Relaxed structures: In2PAs

One point defect at a time was put into In2PAs: P interstitial; As interstitial; H interstitial. The perfect cell has 28 atoms. Its lattice was held, and the atoms relaxed.

A neutral P interstitial in In2PAs (R3m), 28-atom cell, relaxed in PBEsol (Quantum ESPRESSO):
29
Lattice="-2.1139 6.1024 -6.91 -4.2279 -4.8819 -6.91 -6.3418 1.2205 6.91" pbc="T T T"
In -6.298 -1.228 -9.487
In -8.376 2.353 -9.427
In -4.224 2.423 -9.367
P -6.227 -1.04 -6.949
P -8.472 2.27 -6.905
P -4.375 -4.759 -6.8
P -4.085 2.36 -6.847
In -10.718 1.407 -6.089
In -4.265 -2.36 -5.973
In -6.248 1.339 -6.019
In -4.138 4.734 -5.983
As -10.574 1.251 -3.494
As -8.578 4.917 -3.542
As -8.449 -2.652 -3.437
As -6.34 1.217 -3.395
As -2.101 1.198 -3.425
As -4.246 4.802 -3.394
As -4.211 -2.39 -3.346
In -8.494 -0.065 -2.663
In -6.491 3.709 -2.649
In -4.218 0.063 -2.391
P -8.496 -0.091 -0.099
P -6.619 3.967 -0.139
P -4.226 -0.331 0.153
In -4.326 3.207 0.455
In -6.497 -1.436 0.74
In -8.291 2.292 0.852
P -5.139 1.136 1.515
In -6.401 1.181 4.515

A neutral As interstitial in In2PAs (R3m), 28-atom cell, spin-polarized, relaxed in PBEsol (Quantum ESPRESSO):
29
Lattice="-2.1139 6.1024 -6.91 -4.2279 -4.8819 -6.91 -6.3418 1.2205 6.91" pbc="T T T"
In -6.264 -1.276 -9.528
In -4.18 2.445 -9.465
In -8.3 2.364 -9.358
P -6.299 -1.176 -6.987
P -4.416 2.435 -6.934
P -8.483 2.468 -6.856
In -4.227 -2.342 -6.129
In -10.721 1.52 -6.146
In -4.189 4.834 -6.108
In -6.456 1.191 -6.048
As -8.443 4.88 -3.558
As -4.176 -2.472 -3.508
As -10.528 1.238 -3.523
As -2.068 1.164 -3.529
As -4.139 4.856 -3.488
As -8.255 -2.554 -3.389
As -6.28 1.15 -3.447
In -6.292 3.636 -2.727
In -8.43 -0.062 -2.636
In -4.15 -0.06 -2.549
P -7.196 4.173 -0.439
P -8.459 0.011 -0.096
P -0.145 0.163 -0.083
P -4.182 -0.109 -0.027
In -6.367 -1.164 0.76
In -8.728 2.383 0.755
In -3.894 2.229 0.851
As -6.055 3.491 1.438
In -6.248 1.2 4.293

A neutral H interstitial in In2PAs (R3m), 28-atom cell, relaxed in PBEsol (Quantum ESPRESSO):
29
Lattice="-2.1139 6.1024 -6.91 -4.2279 -4.8819 -6.91 -6.3418 1.2205 6.91" pbc="T T T"
In -8.422 2.441 -9.454
In -4.198 2.461 -9.475
In -6.34 -1.19 -9.407
P -6.329 -1.233 -6.884
P -8.39 2.403 -6.92
P -4.286 2.487 -6.939
In -4.299 -2.552 -6.081
In -6.318 1.184 -6.059
In -10.522 1.284 -6.087
In -4.253 4.912 -6.106
As -8.417 -2.443 -3.482
As -4.206 -2.435 -3.472
As -10.578 1.238 -3.464
As -8.445 4.915 -3.482
As -4.204 4.894 -3.483
As -2.1 1.242 -3.405
As -6.327 1.267 -3.447
In -8.447 0.013 -2.633
In -4.241 0.002 -2.561
In -6.333 3.719 -2.559
P -8.441 -0.404 -0.122
P -4.217 0.024 -0.029
P -6.26 3.742 -0.024
P -8.455 7.26 -0.016
H -8.45 0.926 0.481
In -6.223 -1.302 0.819
In -4.215 2.438 0.818
In -8.439 2.986 0.968
In -6.296 1.245 4.361
